Crystal record: Cu2BiCl (R3m)

Cu2BiCl was modelled from Hg2AsCl (R3m; itself made from HgS by substitution) by replacing As by Bi, then replacing Hg by Cu.

We optimised the atoms and lattice with plane-wave PBE in GPAW, keeping the symmetry. For comparison we relaxed it with the machine-learned potential MACE-MPA-0.

Computing times, on virtual CPUs of a shared server
Method | k-points | One run
PBE (GPAW) | 9×9×9 | 5.9 min on 2 CPUs
MACE-MPA-0 | n/a | under 1 s on 1 CPU
One run is the wall time to compute the 4-atom cell from scratch, at fixed geometry with those k-points, plus any analysis of its bands, orbitals and charges, which differs between methods.

An atom moved by 0.9 Å as the cell relaxed, so its bonds may not be those that it was built with. The cell's proportions changed by 45% as it relaxed. A machine-learned potential finds that this structure, once disturbed, distorts and gains at least 79 meV per atom. The density of states is a broadened average over interpolated bands, and can be 20% or more from the value at the Fermi level itself. In a related crystal, the mean Fermi velocity still moved on a denser k-mesh. The Fermi velocity is from interpolated bands, which at times puts it 10 to 20% too low.

Property | PBE | MACE-MPA-0
Formation energy (eV/atom) | −0.037 | −0.080
Volume per atom (Å³) | 22.57 | 22.22
Bulk modulus (GPa) | n/a | 47
Density of states at E_F (states/eV per atom) | 0.22 | n/a
Mean Fermi velocity (10⁵ m/s) | 7.6 | n/a

It has no band gap in PBE, and the states at the Fermi level are mainly Cu d and Bi p.

At 0 K, MACE-MPA-0 finds a vibration that is very soft or unstable.

The crystal is trigonal (R3m). Its primitive cell in extended XYZ format, in Å:
4
Lattice="-3.6881 0 0 1.8441 -3.194 0 1.8441 1.0647 7.6634" pbc="T T T"
Cl -1.844 -1.065 1.122
Bi 0 -2.129 5.066
Cu 0 -2.129 7.632
Cu -1.844 -1.065 3.422